Relaxed structures: LaFI2

In a sheet of LaFI2, one La atom in 9 was replaced by Y, Ba or Bi. All runs used one cell of 36 atoms, in which the atoms and the in-plane lattice relaxed.

A sheet of LaFI2, relaxed in r2SCAN (our DFT code):
36
Lattice="12.924 0 0 -6.462 11.1925 0 0 0 17.51" pbc="T T F"
I 2.154 1.244 6.528
I 6.462 1.244 6.528
I 10.77 1.244 6.528
I 0 4.974 6.528
I 4.308 4.974 6.528
I 8.616 4.974 6.528
I -2.154 8.705 6.528
I 2.154 8.705 6.528
I 6.462 8.705 6.528
La 0 0 8.756
La 4.308 0 8.756
La 8.616 0 8.756
F 0 2.487 8.756
F 4.308 2.487 8.756
F 8.616 2.487 8.756
La -2.154 3.731 8.756
La 2.154 3.731 8.756
La 6.462 3.731 8.756
F -2.154 6.218 8.756
F 2.154 6.218 8.756
F 6.462 6.218 8.756
La -4.308 7.462 8.756
La 0 7.462 8.756
La 4.308 7.462 8.756
F -4.308 9.949 8.756
F 0 9.949 8.756
F 4.308 9.949 8.756
I 2.154 1.244 10.983
I 6.462 1.244 10.983
I 10.77 1.244 10.983
I 0 4.974 10.983
I 4.308 4.974 10.983
I 8.616 4.974 10.983
I -2.154 8.705 10.983
I 2.154 8.705 10.983
I 6.462 8.705 10.983

A sheet of LaFI2, relaxed in PBEsol (our DFT code):
36
Lattice="12.7338 0 0 -6.3669 11.0278 0 0 0 17.51" pbc="T T F"
I 2.122 1.225 6.549
I 6.367 1.225 6.549
I 10.611 1.225 6.549
I 0 4.901 6.549
I 4.245 4.901 6.549
I 8.489 4.901 6.549
I -2.122 8.577 6.549
I 2.122 8.577 6.549
I 6.367 8.577 6.549
La 0 0 8.756
La 4.245 0 8.756
La 8.489 0 8.756
F 0 2.451 8.756
F 4.245 2.451 8.756
F 8.489 2.451 8.756
La -2.122 3.676 8.756
La 2.122 3.676 8.756
La 6.367 3.676 8.756
F -2.122 6.127 8.756
F 2.122 6.127 8.756
F 6.367 6.127 8.756
La -4.245 7.352 8.756
La 0 7.352 8.756
La 4.245 7.352 8.756
F -4.245 9.802 8.756
F 0 9.802 8.756
F 4.245 9.802 8.756
I 2.122 1.225 10.962
I 6.367 1.225 10.962
I 10.611 1.225 10.962
I 0 4.901 10.962
I 4.245 4.901 10.962
I 8.489 4.901 10.962
I -2.122 8.577 10.962
I 2.122 8.577 10.962
I 6.367 8.577 10.962

A sheet of LaFI2, relaxed in r2SCAN+rVV10 (our DFT code):
36
Lattice="12.8452 0 0 -6.4226 11.1243 0 0 0 17.51" pbc="T T F"
I 2.141 1.236 6.529
I 6.423 1.236 6.529
I 10.704 1.236 6.529
I 0 4.944 6.529
I 4.282 4.944 6.529
I 8.563 4.944 6.529
I -2.141 8.652 6.529
I 2.141 8.652 6.529
I 6.423 8.652 6.529
La 0 0 8.756
La 4.282 0 8.756
La 8.563 0 8.756
F 0 2.472 8.756
F 4.282 2.472 8.756
F 8.563 2.472 8.756
La -2.141 3.708 8.756
La 2.141 3.708 8.756
La 6.423 3.708 8.756
F -2.141 6.18 8.756
F 2.141 6.18 8.756
F 6.423 6.18 8.756
La -4.282 7.416 8.756
La 0 7.416 8.756
La 4.282 7.416 8.756
F -4.282 9.888 8.756
F 0 9.888 8.756
F 4.282 9.888 8.756
I 2.141 1.236 10.982
I 6.423 1.236 10.982
I 10.704 1.236 10.982
I 0 4.944 10.982
I 4.282 4.944 10.982
I 8.563 4.944 10.982
I -2.141 8.652 10.982
I 2.141 8.652 10.982
I 6.423 8.652 10.982

A sheet of LaFI2, relaxed in HSEsol (our DFT code):
36
Lattice="12.7467 0 0 -6.3734 11.039 0 0 0 17.51" pbc="T T F"
I 2.124 1.227 6.554
I 6.373 1.227 6.554
I 10.622 1.227 6.554
I 0 4.906 6.554
I 4.249 4.906 6.554
I 8.498 4.906 6.554
I -2.124 8.586 6.554
I 2.124 8.586 6.554
I 6.373 8.586 6.554
La 0 0 8.756
La 4.249 0 8.756
La 8.498 0 8.756
F 0 2.453 8.756
F 4.249 2.453 8.756
F 8.498 2.453 8.756
La -2.124 3.68 8.756
La 2.124 3.68 8.756
La 6.373 3.68 8.756
F -2.124 6.133 8.756
F 2.124 6.133 8.756
F 6.373 6.133 8.756
La -4.249 7.359 8.756
La 0 7.359 8.756
La 4.249 7.359 8.756
F -4.249 9.812 8.756
F 0 9.812 8.756
F 4.249 9.812 8.756
I 2.124 1.227 10.957
I 6.373 1.227 10.957
I 10.622 1.227 10.957
I 0 4.906 10.957
I 4.249 4.906 10.957
I 8.498 4.906 10.957
I -2.124 8.586 10.957
I 2.124 8.586 10.957
I 6.373 8.586 10.957

A sheet of LaFI2, relaxed in HSE06 (VASP):
36
Lattice="12.8952 0 0 -6.4476 11.1675 0 0 0 17.51" pbc="T T F"
I 2.149 1.241 6.538
I 6.448 1.241 6.538
I 10.746 1.241 6.538
I 0 4.963 6.538
I 4.298 4.963 6.538
I 8.597 4.963 6.538
I -2.149 8.686 6.538
I 2.149 8.686 6.538
I 6.448 8.686 6.538
La 0 0 8.756
La 4.298 0 8.756
La 8.597 0 8.756
F 0 2.482 8.756
F 4.298 2.482 8.756
F 8.597 2.482 8.756
La -2.149 3.723 8.756
La 2.149 3.723 8.756
La 6.448 3.723 8.756
F -2.149 6.204 8.756
F 2.149 6.204 8.756
F 6.448 6.204 8.756
La -4.298 7.445 8.756
La 0 7.445 8.756
La 4.298 7.445 8.756
F -4.298 9.927 8.756
F 0 9.927 8.756
F 4.298 9.927 8.756
I 2.149 1.241 10.973
I 6.448 1.241 10.973
I 10.746 1.241 10.973
I 0 4.963 10.973
I 4.298 4.963 10.973
I 8.597 4.963 10.973
I -2.149 8.686 10.973
I 2.149 8.686 10.973
I 6.448 8.686 10.973

A sheet of LaFI2, relaxed in optB88-vdW (SIESTA):
36
Lattice="12.918 0 0 -6.459 11.1873 0 0 0 17.51" pbc="T T F"
I 2.153 1.243 6.509
I 6.459 1.243 6.509
I 10.765 1.243 6.509
I 0 4.972 6.509
I 4.306 4.972 6.509
I 8.612 4.972 6.509
I -2.153 8.701 6.509
I 2.153 8.701 6.509
I 6.459 8.701 6.509
La 0 0 8.756
La 4.306 0 8.756
La 8.612 0 8.756
F 0 2.486 8.756
F 4.306 2.486 8.756
F 8.612 2.486 8.756
La -2.153 3.729 8.756
La 2.153 3.729 8.756
La 6.459 3.729 8.756
F -2.153 6.215 8.756
F 2.153 6.215 8.756
F 6.459 6.215 8.756
La -4.306 7.458 8.756
La 0 7.458 8.756
La 4.306 7.458 8.756
F -4.306 9.944 8.756
F 0 9.944 8.756
F 4.306 9.944 8.756
I 2.153 1.243 11.002
I 6.459 1.243 11.002
I 10.765 1.243 11.002
I 0 4.972 11.002
I 4.306 4.972 11.002
I 8.612 4.972 11.002
I -2.153 8.701 11.002
I 2.153 8.701 11.002
I 6.459 8.701 11.002

Y substituting for La in a sheet of LaFI2, 1 in 9, relaxed in r2SCAN (our DFT code):
36
Lattice="12.8534 0 0 -6.4267 11.1314 0 0 0 17.51" pbc="T T F"
I 2.082 1.202 6.55
I 6.427 1.235 6.526
I 10.772 1.202 6.55
I 0 4.926 6.528
I 4.283 4.948 6.526
I 8.57 4.948 6.526
I -2.161 8.669 6.528
I 2.161 8.669 6.528
I 6.427 8.727 6.55
Y 0 0 8.756
La 4.259 0.003 8.756
La 8.595 0.003 8.756
F 0 2.358 8.756
F 4.273 2.467 8.756
F 8.581 2.467 8.756
La 2.132 3.687 8.756
La 6.427 3.71 8.756
La 10.722 3.687 8.756
F -2.138 6.186 8.756
F 2.138 6.186 8.756
F 6.427 6.198 8.756
La 0 7.421 8.756
La 4.299 7.442 8.756
La 8.554 7.442 8.756
F 0 9.89 8.756
F -4.384 9.952 8.756
F 4.384 9.952 8.756
I 2.082 1.202 10.961
I 6.427 1.235 10.985
I 10.772 1.202 10.961
I 0 4.926 10.983
I 4.283 4.948 10.985
I 8.57 4.948 10.985
I -2.161 8.669 10.983
I 2.161 8.669 10.983
I 6.427 8.727 10.961

Y substituting for La in a sheet of LaFI2, 1 in 9, relaxed in PBEsol (our DFT code):
36
Lattice="12.6661 0 0 -6.333 10.9691 0 0 0 17.51" pbc="T T F"
I 6.333 1.217 6.547
I 0 4.857 6.547
I 4.221 4.876 6.547
I 8.445 4.876 6.547
I -2.127 8.541 6.547
I 2.127 8.541 6.547
I 2.046 1.181 6.572
I 10.62 1.181 6.572
I 6.333 8.607 6.572
Y 0 0 8.756
La 4.198 0 8.756
La 8.468 0 8.756
F 0 2.338 8.756
F 4.21 2.431 8.756
F 8.456 2.431 8.756
La -2.099 3.635 8.756
La 2.099 3.635 8.756
La 6.333 3.656 8.756
F -2.108 6.096 8.756
F 2.108 6.096 8.756
F 6.333 6.108 8.756
La -4.235 7.333 8.756
La 0 7.313 8.756
La 4.235 7.333 8.756
F 0 9.747 8.756
F -4.308 9.8 8.756
F 4.308 9.8 8.756
I 2.046 1.181 10.939
I 10.62 1.181 10.939
I 6.333 8.607 10.939
I 6.333 1.217 10.964
I 0 4.857 10.964
I 4.221 4.876 10.964
I 8.445 4.876 10.964
I -2.127 8.541 10.964
I 2.127 8.541 10.964

Y substituting for La in a sheet of LaFI2, 1 in 9, relaxed in r2SCAN+rVV10 (our DFT code):
36
Lattice="12.7754 0 0 -6.3877 11.0638 0 0 0 17.51" pbc="T T F"
I 6.388 1.228 6.527
I 0 4.898 6.528
I 4.257 4.918 6.527
I 8.518 4.918 6.527
I -2.146 8.615 6.528
I 2.146 8.615 6.528
I 2.069 1.195 6.551
I 10.706 1.195 6.551
I 6.388 8.675 6.551
Y 0 0 8.756
La 4.233 0.002 8.756
La 8.542 0.002 8.756
F 0 2.346 8.756
F 4.248 2.452 8.756
F 8.528 2.452 8.756
La 2.118 3.665 8.756
La 6.388 3.688 8.756
La 10.657 3.665 8.756
F -2.127 6.148 8.756
F 2.127 6.148 8.756
F 6.388 6.159 8.756
La 0 7.376 8.756
La 4.272 7.397 8.756
La 8.503 7.397 8.756
F 0 9.831 8.756
F -4.356 9.891 8.756
F 4.356 9.891 8.756
I 2.069 1.195 10.96
I 6.388 1.228 10.984
I 10.706 1.195 10.96
I 0 4.898 10.983
I 4.257 4.918 10.984
I 8.518 4.918 10.984
I -2.146 8.615 10.983
I 2.146 8.615 10.983
I 6.388 8.675 10.96

Y substituting for La in a sheet of LaFI2, 1 in 9, relaxed in HSEsol (our DFT code):
36
Lattice="12.6772 0 0 -6.3386 10.9788 0 0 0 17.51" pbc="T T F"
I 2.048 1.182 6.577
I 6.339 1.218 6.552
I 10.629 1.182 6.577
I 0 4.86 6.553
I 4.224 4.88 6.552
I 8.453 4.88 6.552
I -2.129 8.549 6.553
I 2.129 8.549 6.553
I 6.339 8.614 6.577
Y 0 0 8.756
La 4.201 0.001 8.756
La 8.476 0.001 8.756
F 0 2.336 8.756
F 4.214 2.433 8.756
F 8.463 2.433 8.756
La 2.102 3.638 8.756
La 10.576 3.638 8.756
La 6.339 3.66 8.756
F -2.11 6.101 8.756
F 2.11 6.101 8.756
F 6.339 6.113 8.756
La 0 7.319 8.756
La 4.239 7.34 8.756
La 8.438 7.34 8.756
F -4.316 9.811 8.756
F 0 9.756 8.756
F 4.316 9.811 8.756
I 2.048 1.182 10.934
I 10.629 1.182 10.934
I 6.339 8.614 10.934
I 6.339 1.218 10.959
I 0 4.86 10.959
I 4.224 4.88 10.959
I 8.453 4.88 10.959
I -2.129 8.549 10.959
I 2.129 8.549 10.959

Y substituting for La in a sheet of LaFI2, 1 in 9, relaxed in HSE06 (VASP):
36
Lattice="12.826 0 0 -6.413 11.1076 0 0 0 17.51" pbc="T T F"
I 6.413 1.233 6.536
I 0 4.915 6.537
I 4.274 4.937 6.536
I 8.552 4.937 6.536
I -2.157 8.65 6.537
I 2.157 8.65 6.537
I 2.075 1.198 6.559
I 10.751 1.198 6.559
I 6.413 8.711 6.559
Y 0 0 8.756
La 4.25 0.002 8.756
La 8.576 0.002 8.756
F 0 2.36 8.756
F 4.263 2.461 8.756
F 8.563 2.461 8.756
La 2.127 3.679 8.756
La 6.413 3.703 8.756
La 10.699 3.679 8.756
F -2.133 6.173 8.756
F 2.133 6.173 8.756
F 6.413 6.185 8.756
La 0 7.405 8.756
La 4.29 7.426 8.756
La 8.536 7.426 8.756
F -4.369 9.928 8.756
F 0 9.868 8.756
F 4.369 9.928 8.756
I 2.075 1.198 10.952
I 6.413 1.233 10.975
I 10.751 1.198 10.952
I 0 4.915 10.974
I 4.274 4.937 10.975
I 8.552 4.937 10.975
I -2.157 8.65 10.974
I 2.157 8.65 10.974
I 6.413 8.711 10.952

Y substituting for La in a sheet of LaFI2, 1 in 9, relaxed in optB88-vdW (SIESTA):
36
Lattice="12.8466 0 0 -6.4233 11.1255 0 0 0 17.51" pbc="T T F"
I 2.072 1.196 6.54
I 6.423 1.235 6.507
I 10.775 1.196 6.54
I 0 4.926 6.507
I 4.281 4.945 6.507
I 8.565 4.945 6.507
I -2.157 8.663 6.507
I 2.157 8.663 6.507
I 6.423 8.733 6.54
Y 0 0 8.756
La 4.257 0 8.756
La 8.59 0 8.756
F 0 2.368 8.756
F 4.27 2.465 8.756
F 8.576 2.465 8.756
La -2.129 3.686 8.756
La 2.129 3.686 8.756
La 6.423 3.709 8.756
F -2.138 6.183 8.756
F 2.138 6.183 8.756
F 6.423 6.195 8.756
La -4.295 7.439 8.756
La 0 7.417 8.756
La 4.295 7.439 8.756
F -4.373 9.942 8.756
F 0 9.885 8.756
F 4.373 9.942 8.756
I 2.072 1.196 10.971
I 6.423 1.235 11.004
I 10.775 1.196 10.971
I 0 4.926 11.004
I 4.281 4.945 11.004
I 8.565 4.945 11.004
I -2.157 8.663 11.004
I 2.157 8.663 11.004
I 6.423 8.733 10.971

Ba substituting for La in a sheet of LaFI2, 1 in 9, relaxed in r2SCAN (our DFT code):
36
Lattice="12.9455 0 0 -6.4728 11.2112 0 0 0 17.51" pbc="T T F"
I 6.473 1.244 6.511
I 2.285 1.319 6.461
I 10.661 1.319 6.461
I 0 5.023 6.494
I 4.313 4.984 6.511
I 8.632 4.984 6.511
I 6.473 8.573 6.461
I -2.123 8.7 6.494
I 2.123 8.7 6.494
Ba 0 0 8.756
F 4.344 2.508 8.756
F 8.601 2.508 8.756
F 0 2.656 8.756
La -2.154 3.743 8.756
La 2.154 3.743 8.756
La 6.473 3.737 8.756
F -2.16 6.227 8.756
F 2.16 6.227 8.756
F 6.473 6.195 8.756
La -4.308 7.474 8.756
La 0 7.474 8.756
La 4.308 7.474 8.756
F -4.173 9.883 8.756
F 4.173 9.883 8.756
F 0 9.969 8.756
La -2.154 11.205 8.756
La 2.154 11.205 8.756
I 6.473 1.244 11
I 2.285 1.319 11.05
I 10.661 1.319 11.05
I 0 5.023 11.017
I 4.313 4.984 11
I 8.632 4.984 11
I 6.473 8.573 11.05
I -2.123 8.7 11.017
I 2.123 8.7 11.017

Ba substituting for La in a sheet of LaFI2, 1 in 9, relaxed in PBEsol (our DFT code):
36
Lattice="12.7496 0 0 -6.3748 11.0415 0 0 0 17.51" pbc="T T F"
I 6.375 1.225 6.532
I 2.255 1.302 6.485
I 10.494 1.302 6.485
I 0 4.946 6.518
I 4.248 4.908 6.532
I 8.501 4.908 6.532
I 6.375 8.437 6.485
I -2.091 8.568 6.518
I 2.091 8.568 6.518
Ba 0 0 8.756
F 4.278 2.47 8.756
F 8.472 2.47 8.756
F 0 2.606 8.756
La -2.123 3.686 8.756
La 2.123 3.686 8.756
La 6.375 3.68 8.756
F -2.128 6.132 8.756
F 2.128 6.132 8.756
F 6.375 6.102 8.756
La -4.244 7.359 8.756
La 0 7.361 8.756
La 4.244 7.359 8.756
F -4.118 9.738 8.756
F 4.118 9.738 8.756
F 0 9.818 8.756
La -2.121 11.037 8.756
La 2.121 11.037 8.756
I 6.375 1.225 10.979
I 2.255 1.302 11.026
I 10.494 1.302 11.026
I 0 4.946 10.993
I 4.248 4.908 10.979
I 8.501 4.908 10.979
I 6.375 8.437 11.026
I -2.091 8.568 10.993
I 2.091 8.568 10.993

Ba substituting for La in a sheet of LaFI2, 1 in 9, relaxed in r2SCAN+rVV10 (our DFT code):
36
Lattice="12.863 0 0 -6.4315 11.1397 0 0 0 17.51" pbc="T T F"
I 6.432 1.236 6.513
I 2.266 1.308 6.463
I 10.597 1.308 6.463
I 0 4.989 6.497
I 4.286 4.952 6.513
I 8.577 4.952 6.513
I 6.432 8.523 6.463
I -2.111 8.645 6.497
I 2.111 8.645 6.497
Ba 0 0 8.756
F 4.314 2.491 8.756
F 8.549 2.491 8.756
F 0 2.632 8.756
La -2.141 3.718 8.756
La 2.141 3.718 8.756
La 6.432 3.713 8.756
F -2.146 6.187 8.756
F 2.146 6.187 8.756
F 6.432 6.158 8.756
La -4.282 7.426 8.756
La 0 7.426 8.756
La 4.282 7.426 8.756
F -4.152 9.824 8.756
F 4.152 9.824 8.756
F 0 9.905 8.756
La -2.141 11.135 8.756
La 2.141 11.135 8.756
I 6.432 1.236 10.998
I 2.266 1.308 11.048
I 10.597 1.308 11.048
I 0 4.989 11.014
I 4.286 4.952 10.998
I 8.577 4.952 10.998
I 6.432 8.523 11.048
I -2.111 8.645 11.014
I 2.111 8.645 11.014

Ba substituting for La in a sheet of LaFI2, 1 in 9, relaxed in optB88-vdW (SIESTA):
36
Lattice="12.9356 0 0 -6.4678 11.2025 0 0 0 17.51" pbc="T T F"
I 2.279 1.316 6.443
I 10.657 1.316 6.443
I 6.468 8.571 6.443
I 6.468 1.243 6.492
I 0 5.016 6.477
I 4.311 4.98 6.492
I 8.625 4.98 6.492
I -2.124 8.694 6.477
I 2.124 8.694 6.477
Ba 0 0 8.756
F 4.338 2.505 8.756
F 8.598 2.505 8.756
F 0 2.643 8.756
La -2.155 3.74 8.756
La 2.155 3.74 8.756
La 6.468 3.734 8.756
F -2.158 6.223 8.756
F 2.158 6.223 8.756
F 6.468 6.194 8.756
La -4.306 7.467 8.756
La 0 7.468 8.756
La 4.306 7.467 8.756
F -4.179 9.881 8.756
F 4.179 9.881 8.756
F 0 9.96 8.756
La -2.151 11.198 8.756
La 2.151 11.198 8.756
I 6.468 1.243 11.019
I 0 5.016 11.034
I 4.311 4.98 11.019
I 8.625 4.98 11.019
I -2.124 8.694 11.034
I 2.124 8.694 11.034
I 2.279 1.316 11.068
I 10.657 1.316 11.068
I 6.468 8.571 11.068

Bi substituting for La in a sheet of LaFI2, 1 in 9, relaxed in r2SCAN (our DFT code):
36
Lattice="12.9378 0 0 -6.4689 11.2045 0 0 0 17.51" pbc="T T F"
I 6.469 1.251 6.522
I 0 5.017 6.501
I 4.318 4.977 6.522
I 8.62 4.977 6.522
I -2.124 8.696 6.501
I 2.124 8.696 6.501
I 2.066 1.193 6.605
I 10.872 1.193 6.605
I 6.469 8.819 6.605
Bi 0 0 8.756
F 4.301 2.483 8.756
F 8.637 2.483 8.756
F 0 2.653 8.756
La 6.469 3.735 8.756
La -2.142 3.754 8.756
La 2.142 3.754 8.756
F -2.155 6.225 8.756
F 2.155 6.225 8.756
F 6.469 6.238 8.756
La -4.289 7.473 8.756
La 0 7.47 8.756
La 4.289 7.473 8.756
F -4.171 9.878 8.756
F 4.171 9.878 8.756
F 0 9.959 8.756
La -2.147 11.182 8.756
La 2.147 11.182 8.756
I 2.066 1.193 10.906
I 10.872 1.193 10.906
I 6.469 8.819 10.906
I 6.469 1.251 10.989
I 0 5.017 11.01
I 4.318 4.977 10.989
I 8.62 4.977 10.989
I -2.124 8.696 11.01
I 2.124 8.696 11.01

Bi substituting for La in a sheet of LaFI2, 1 in 9, relaxed in PBEsol (our DFT code):
36
Lattice="12.7547 0 0 -6.3774 11.0459 0 0 0 17.51" pbc="T T F"
I 6.377 1.234 6.544
I 0 4.945 6.527
I 4.258 4.906 6.544
I 8.497 4.906 6.544
I -2.095 8.573 6.527
I 2.095 8.573 6.527
I 2.043 1.18 6.621
I 10.712 1.18 6.621
I 6.377 8.687 6.621
Bi 0 0 8.756
F 4.242 2.449 8.756
F 8.513 2.449 8.756
F 0 2.606 8.756
La -2.114 3.701 8.756
La 2.114 3.701 8.756
La 6.377 3.682 8.756
F -2.126 6.137 8.756
F 2.126 6.137 8.756
F 6.377 6.148 8.756
La -4.23 7.364 8.756
La 0 7.364 8.756
La 4.23 7.364 8.756
F -4.12 9.743 8.756
F 4.12 9.743 8.756
F 0 9.819 8.756
La -2.115 11.027 8.756
La 2.115 11.027 8.756
I 2.043 1.18 10.89
I 10.712 1.18 10.89
I 6.377 8.687 10.89
I 6.377 1.234 10.967
I 0 4.945 10.985
I 4.258 4.906 10.967
I 8.497 4.906 10.967
I -2.095 8.573 10.985
I 2.095 8.573 10.985

Bi substituting for La in a sheet of LaFI2, 1 in 9, relaxed in r2SCAN+rVV10 (our DFT code):
36
Lattice="12.8559 0 0 -6.428 11.1336 0 0 0 17.51" pbc="T T F"
I 6.428 1.243 6.523
I 4.29 4.945 6.523
I 8.565 4.945 6.523
I 0 4.98 6.505
I -2.115 8.644 6.505
I 2.115 8.644 6.505
I 2.057 1.188 6.601
I 10.799 1.188 6.601
I 6.428 8.758 6.601
Bi 0 0 8.756
F 4.275 2.468 8.756
F 8.581 2.468 8.756
F 0 2.616 8.756
La -2.13 3.727 8.756
La 2.13 3.727 8.756
La 6.428 3.711 8.756
F -2.142 6.186 8.756
F 2.142 6.186 8.756
F 6.428 6.198 8.756
La -4.265 7.426 8.756
La 0 7.422 8.756
La 4.265 7.426 8.756
F -4.162 9.825 8.756
F 4.162 9.825 8.756
F 0 9.895 8.756
La -2.135 11.114 8.756
La 2.135 11.114 8.756
I 2.057 1.188 10.91
I 10.799 1.188 10.91
I 6.428 8.758 10.91
I 6.428 1.243 10.988
I 4.29 4.945 10.988
I 8.565 4.945 10.988
I 0 4.98 11.006
I -2.115 8.644 11.006
I 2.115 8.644 11.006

Bi substituting for La in a sheet of LaFI2, 1 in 9, relaxed in HSEsol (our DFT code):
36
Lattice="12.7632 0 0 -6.3816 11.0533 0 0 0 17.51" pbc="T T F"
I 6.382 1.236 6.549
I 0 4.948 6.529
I 4.261 4.909 6.549
I 8.502 4.909 6.549
I -2.096 8.579 6.529
I 2.096 8.579 6.529
I 2.034 1.174 6.631
I 10.729 1.174 6.631
I 6.382 8.705 6.631
Bi 0 0 8.756
F 4.242 2.449 8.756
F 8.521 2.449 8.756
F 0 2.611 8.756
La -2.114 3.702 8.756
La 2.114 3.702 8.756
La 6.382 3.684 8.756
F -2.127 6.141 8.756
F 2.127 6.141 8.756
F 6.382 6.155 8.756
La -4.232 7.371 8.756
La 0 7.369 8.756
La 4.232 7.371 8.756
F -4.121 9.748 8.756
F 4.121 9.748 8.756
F 0 9.825 8.756
La -2.118 11.033 8.756
La 2.118 11.033 8.756
I 2.034 1.174 10.88
I 10.729 1.174 10.88
I 6.382 8.705 10.88
I 6.382 1.236 10.962
I 0 4.948 10.982
I 4.261 4.909 10.962
I 8.502 4.909 10.962
I -2.096 8.579 10.982
I 2.096 8.579 10.982

Bi substituting for La in a sheet of LaFI2, 1 in 9, relaxed in HSE06 (VASP):
36
Lattice="12.9151 0 0 -6.4576 11.1848 0 0 0 17.51" pbc="T T F"
I 6.458 1.25 6.532
I 0 5.014 6.507
I 4.312 4.967 6.532
I 8.603 4.967 6.532
I -2.116 8.678 6.507
I 2.116 8.678 6.507
I 2.054 1.186 6.62
I 10.862 1.186 6.62
I 6.458 8.814 6.62
Bi 0 0 8.756
F 4.291 2.478 8.756
F 8.624 2.478 8.756
F 0 2.669 8.756
La 6.458 3.728 8.756
La -2.137 3.75 8.756
La 2.137 3.75 8.756
F -2.153 6.214 8.756
F 2.153 6.214 8.756
F 6.458 6.23 8.756
La -4.278 7.459 8.756
La 0 7.457 8.756
La 4.278 7.459 8.756
F -4.146 9.85 8.756
F 0 9.942 8.756
F 4.146 9.85 8.756
La -2.141 11.16 8.756
La 2.141 11.16 8.756
I 2.054 1.186 10.891
I 10.862 1.186 10.891
I 6.458 8.814 10.891
I 6.458 1.25 10.979
I 0 5.014 11.004
I 4.312 4.967 10.979
I 8.603 4.967 10.979
I -2.116 8.678 11.004
I 2.116 8.678 11.004

Bi substituting for La in a sheet of LaFI2, 1 in 9, relaxed in optB88-vdW (SIESTA):
36
Lattice="12.9395 0 0 -6.4698 11.206 0 0 0 17.51" pbc="T T F"
I 6.47 1.252 6.503
I 0 5.017 6.485
I 4.319 4.977 6.503
I 8.621 4.977 6.503
I -2.125 8.698 6.485
I 2.125 8.698 6.485
I 2.087 1.205 6.572
I 10.852 1.205 6.572
I 6.47 8.796 6.572
Bi 0 0 8.756
F 4.305 2.485 8.756
F 8.635 2.485 8.756
F 0 2.652 8.756
La 6.47 3.735 8.756
La -2.146 3.756 8.756
La 2.146 3.756 8.756
F -2.157 6.225 8.756
F 2.157 6.225 8.756
F 6.47 6.235 8.756
La -4.29 7.47 8.756
La 0 7.471 8.756
La 4.29 7.47 8.756
F -4.173 9.88 8.756
F 4.173 9.88 8.756
F 0 9.961 8.756
La -2.144 11.186 8.756
La 2.144 11.186 8.756
I 2.087 1.205 10.939
I 10.852 1.205 10.939
I 6.47 8.796 10.939
I 6.47 1.252 11.008
I 0 5.017 11.026
I 4.319 4.977 11.008
I 8.621 4.977 11.008
I -2.125 8.698 11.026
I 2.125 8.698 11.026
